Relaxed structures: WIrRh2

In WIrRh2, one W atom in 8 (site 2 of 2) was replaced by Nb or Mo. All runs used one cell of 32 atoms, in which the atoms and the lattice relaxed.

WIrRh2 (Amm2), relaxed in r2SCAN+SOC:
{"group": "Amm2", "cell": {"a": 4.362, "b": 5.485, "c": 9.482}, "sites": [["Ir", "4e", 0.5, 0.2485, 0.417], ["Rh", "2a", 0, 0, 0.5001], ["Rh", "2b", 0.5, 0, 0.167], ["Rh", "4d", 0, 0.2497, 0.7492], ["W", "2a", 0, 0, 0.9999], ["W", "2b", 0.5, 0, 0.6682]]}

WIrRh2 (Amm2), relaxed in HISS:
{"group": "Amm2", "cell": {"a": 4.307, "b": 5.449, "c": 9.415}, "sites": [["Ir", "4e", 0.5, 0.2484, 0.4171], ["Rh", "2a", 0, 0, 0.4994], ["Rh", "2b", 0.5, 0, 0.1665], ["Rh", "4d", 0, 0.2494, 0.2495], ["W", "2a", 0, 0, 0.9997], ["W", "2b", 0.5, 0, 0.6688]]}

WIrRh2 (Amm2), relaxed in HSE06:
{"group": "Amm2", "cell": {"a": 4.329, "b": 5.465, "c": 9.445}, "sites": [["Ir", "4e", 0.5, 0.2484, 0.4171], ["Rh", "2a", 0, 0, 0.4998], ["Rh", "2b", 0.5, 0, 0.1667], ["Rh", "4d", 0, 0.2499, 0.7493], ["W", "2a", 0, 0, 0.9999], ["W", "2b", 0.5, 0, 0.6685]]}

Nb substituting for W (site 2 of 2) in WIrRh2 (Amm2), 1 in 8, relaxed in r2SCAN:
{"group": "Cmm2", "cell": {"a": 8.732, "b": 10.979, "c": 9.493}, "sites": [["Ir", "4e", 0, 0.1243, 0.5833], ["Ir", "4e", 0, 0.1257, 0.0825], ["Ir", "4e", 0, 0.3735, 0.081], ["Ir", "4e", 0, 0.375, 0.5849], ["Nb", "2b", 0, 0.5, 0.3318], ["Rh", "2a", 0, 0, 0.8331], ["Rh", "2b", 0, 0.5, 0.8327], ["Rh", "4c", 0.25, 0.25, 0.9993], ["Rh", "4d", 0.2487, 0, 0.5016], ["Rh", "4e", 0, 0.2487, 0.3332], ["Rh", "8f", 0.2487, 0.1259, 0.2497], ["Rh", "8f", 0.2495, 0.1252, 0.751], ["W", "2a", 0, 0, 0.3318], ["W", "4c", 0.25, 0.25, 0.4997], ["W", "4d", 0.2495, 0.5, 0.0011], ["W", "4e", 0, 0.2502, 0.8317]]}

Nb substituting for W (site 2 of 2) in WIrRh2 (Amm2), 1 in 8, relaxed in PBEsol:
{"group": "Cmm2", "cell": {"a": 8.703, "b": 10.929, "c": 9.451}, "sites": [["Ir", "4e", 0, 0.1242, 0.5835], ["Ir", "4e", 0, 0.1258, 0.0828], ["Ir", "4e", 0, 0.3735, 0.0814], ["Ir", "4e", 0, 0.3752, 0.5849], ["Nb", "2b", 0, 0.5, 0.332], ["Rh", "2a", 0, 0, 0.833], ["Rh", "2b", 0, 0.5, 0.8326], ["Rh", "4c", 0.25, 0.25, 0.9994], ["Rh", "4d", 0.2488, 0, 0.5016], ["Rh", "4e", 0, 0.2488, 0.333], ["Rh", "8f", 0.2488, 0.1259, 0.2497], ["Rh", "8f", 0.2496, 0.1251, 0.7508], ["W", "2a", 0, 0, 0.332], ["W", "4c", 0.25, 0.25, 0.4994], ["W", "4d", 0.2495, 0.5, 0.0008], ["W", "4e", 0, 0.2502, 0.832]]}

Nb substituting for W (site 2 of 2) in WIrRh2 (Amm2), 1 in 8, relaxed in r2SCAN+SOC:
{"group": "Cmm2", "cell": {"a": 8.732, "b": 10.979, "c": 9.496}, "sites": [["Ir", "4e", 0, 0.1243, 0.5834], ["Ir", "4e", 0, 0.1256, 0.0826], ["Ir", "4e", 0, 0.3735, 0.0811], ["Ir", "4e", 0, 0.375, 0.5851], ["Nb", "2b", 0, 0.5, 0.3318], ["Rh", "2a", 0, 0, 0.8331], ["Rh", "2b", 0, 0.5, 0.8327], ["Rh", "4c", 0.25, 0.25, 0.9994], ["Rh", "4d", 0.2488, 0, 0.5016], ["Rh", "4e", 0, 0.2487, 0.3332], ["Rh", "8f", 0.2488, 0.1259, 0.2496], ["Rh", "8f", 0.2495, 0.1251, 0.751], ["W", "2a", 0, 0, 0.3318], ["W", "4c", 0.25, 0.25, 0.4995], ["W", "4d", 0.2494, 0.5, 0.0009], ["W", "4e", 0, 0.2502, 0.8318]]}

Nb substituting for W (site 2 of 2) in WIrRh2 (Amm2), 1 in 8, relaxed in HISS:
{"group": "Cmm2", "cell": {"a": 8.624, "b": 10.905, "c": 9.43}, "sites": [["Ir", "4e", 0, 0.1243, 0.5833], ["Ir", "4e", 0, 0.1258, 0.0827], ["Ir", "4e", 0, 0.3735, 0.0812], ["Ir", "4e", 0, 0.3752, 0.5849], ["Nb", "2b", 0, 0.5, 0.3313], ["Rh", "2a", 0, 0, 0.8337], ["Rh", "2b", 0, 0.5, 0.8333], ["Rh", "4c", 0.25, 0.25, 0.9999], ["Rh", "4d", 0.2487, 0, 0.5023], ["Rh", "4e", 0, 0.2488, 0.3338], ["Rh", "8f", 0.2487, 0.1265, 0.2491], ["Rh", "8f", 0.2495, 0.1247, 0.7506], ["W", "2a", 0, 0, 0.3313], ["W", "4c", 0.25, 0.25, 0.4999], ["W", "4d", 0.2494, 0.5, 0.0012], ["W", "4e", 0, 0.2501, 0.8312]]}

Nb substituting for W (site 2 of 2) in WIrRh2 (Amm2), 1 in 8, relaxed in HSE06:
{"group": "Cmm2", "cell": {"a": 8.67, "b": 10.934, "c": 9.457}, "sites": [["Ir", "4e", 0, 0.1242, 0.5833], ["Ir", "4e", 0, 0.1258, 0.0827], ["Ir", "4e", 0, 0.3735, 0.0812], ["Ir", "4e", 0, 0.3752, 0.5848], ["Nb", "2b", 0, 0.5, 0.3315], ["Rh", "2a", 0, 0, 0.8335], ["Rh", "2b", 0, 0.5, 0.833], ["Rh", "4c", 0.25, 0.25, 0.9996], ["Rh", "4d", 0.2488, 0, 0.5019], ["Rh", "4e", 0, 0.2488, 0.3336], ["Rh", "8f", 0.2488, 0.1261, 0.2495], ["Rh", "8f", 0.2495, 0.1251, 0.7508], ["W", "2a", 0, 0, 0.3315], ["W", "4c", 0.25, 0.25, 0.4997], ["W", "4d", 0.2495, 0.5, 0.0011], ["W", "4e", 0, 0.2502, 0.8315]]}

Mo substituting for W (site 2 of 2) in WIrRh2 (Amm2), 1 in 8, relaxed in r2SCAN:
{"group": "Cmm2", "cell": {"a": 8.722, "b": 10.969, "c": 9.478}, "sites": [["Ir", "4e", 0, 0.1241, 0.5829], ["Ir", "4e", 0, 0.1257, 0.0828], ["Ir", "4e", 0, 0.3741, 0.0828], ["Ir", "4e", 0, 0.3758, 0.5832], ["Mo", "2b", 0, 0.5, 0.332], ["Rh", "2a", 0, 0, 0.833], ["Rh", "2b", 0, 0.5, 0.8329], ["Rh", "4c", 0.25, 0.25, 0.9999], ["Rh", "4d", 0.25, 0, 0.4997], ["Rh", "4e", 0, 0.25, 0.3327], ["Rh", "8f", 0.2498, 0.1247, 0.2509], ["Rh", "8f", 0.2499, 0.1251, 0.7509], ["W", "2a", 0, 0, 0.3319], ["W", "4c", 0.25, 0.25, 0.5], ["W", "4d", 0.2498, 0.5, 0.0004], ["W", "4e", 0, 0.2501, 0.8318]]}

Mo substituting for W (site 2 of 2) in WIrRh2 (Amm2), 1 in 8, relaxed in PBEsol:
{"group": "Cmm2", "cell": {"a": 8.692, "b": 10.919, "c": 9.437}, "sites": [["Ir", "4e", 0, 0.1241, 0.5831], ["Ir", "4e", 0, 0.1258, 0.0831], ["Ir", "4e", 0, 0.3741, 0.0831], ["Ir", "4e", 0, 0.3759, 0.5832], ["Mo", "2b", 0, 0.5, 0.3322], ["Rh", "2a", 0, 0, 0.8329], ["Rh", "2b", 0, 0.5, 0.8328], ["Rh", "4c", 0.25, 0.25, 0.9999], ["Rh", "4d", 0.25, 0.5, 0.4997], ["Rh", "4e", 0, 0.25, 0.3326], ["Rh", "8f", 0.2499, 0.1248, 0.2507], ["Rh", "8f", 0.25, 0.125, 0.7507], ["W", "2a", 0, 0, 0.3321], ["W", "4c", 0.25, 0.25, 0.4998], ["W", "4d", 0.2498, 0.5, 0.0002], ["W", "4e", 0, 0.2501, 0.832]]}

Mo substituting for W (site 2 of 2) in WIrRh2 (Amm2), 1 in 8, relaxed in r2SCAN+SOC:
{"group": "Cmm2", "cell": {"a": 8.723, "b": 10.968, "c": 9.481}, "sites": [["Ir", "4e", 0, 0.1241, 0.583], ["Ir", "4e", 0, 0.1257, 0.0829], ["Ir", "4e", 0, 0.3741, 0.0829], ["Ir", "4e", 0, 0.3758, 0.5833], ["Mo", "2b", 0, 0.5, 0.3319], ["Rh", "2a", 0, 0, 0.8331], ["Rh", "2b", 0, 0.5, 0.833], ["Rh", "4c", 0.25, 0.25, 0.9999], ["Rh", "4d", 0.25, 0, 0.4997], ["Rh", "4e", 0, 0.25, 0.3328], ["Rh", "8f", 0.2498, 0.1247, 0.2508], ["Rh", "8f", 0.25, 0.1251, 0.7508], ["W", "2a", 0, 0, 0.3319], ["W", "4c", 0.25, 0.25, 0.4999], ["W", "4d", 0.2497, 0.5, 0.0003], ["W", "4e", 0, 0.2501, 0.8317]]}

Mo substituting for W (site 2 of 2) in WIrRh2 (Amm2), 1 in 8, relaxed in HISS:
{"group": "Cmm2", "cell": {"a": 8.611, "b": 10.895, "c": 9.413}, "sites": [["Ir", "4e", 0, 0.1241, 0.5829], ["Ir", "4e", 0, 0.1258, 0.0828], ["Ir", "4e", 0, 0.374, 0.083], ["Ir", "4e", 0, 0.3759, 0.5831], ["Mo", "2b", 0, 0.5, 0.3312], ["Rh", "2a", 0, 0, 0.8335], ["Rh", "2b", 0, 0.5, 0.8335], ["Rh", "4c", 0.25, 0.25, 0.0006], ["Rh", "4d", 0.2499, 0.5, 0.5004], ["Rh", "4e", 0, 0.2501, 0.3332], ["Rh", "8f", 0.2499, 0.1251, 0.2506], ["Rh", "8f", 0.25, 0.1247, 0.7505], ["W", "2a", 0, 0, 0.3312], ["W", "4c", 0.25, 0.25, 0.5001], ["W", "4d", 0.2498, 0.5, 0.0006], ["W", "4e", 0, 0.2502, 0.831]]}

Mo substituting for W (site 2 of 2) in WIrRh2 (Amm2), 1 in 8, relaxed in HSE06:
{"group": "Cmm2", "cell": {"a": 8.656, "b": 10.926, "c": 9.442}, "sites": [["Ir", "4e", 0, 0.1241, 0.5829], ["Ir", "4e", 0, 0.1258, 0.0829], ["Ir", "4e", 0, 0.3741, 0.083], ["Ir", "4e", 0, 0.3759, 0.5831], ["Mo", "2b", 0, 0.5, 0.3316], ["Rh", "2a", 0, 0, 0.8333], ["Rh", "2b", 0, 0.5, 0.8333], ["Rh", "4c", 0.25, 0.25, 0.0003], ["Rh", "4d", 0.2499, 0.5, 0.4999], ["Rh", "4e", 0, 0.25, 0.333], ["Rh", "8f", 0.25, 0.125, 0.7507], ["Rh", "8f", 0.25, 0.1247, 0.2508], ["W", "2a", 0, 0, 0.3316], ["W", "4c", 0.25, 0.25, 0.4999], ["W", "4d", 0.2498, 0.5, 0.0004], ["W", "4e", 0, 0.2501, 0.8314]]}
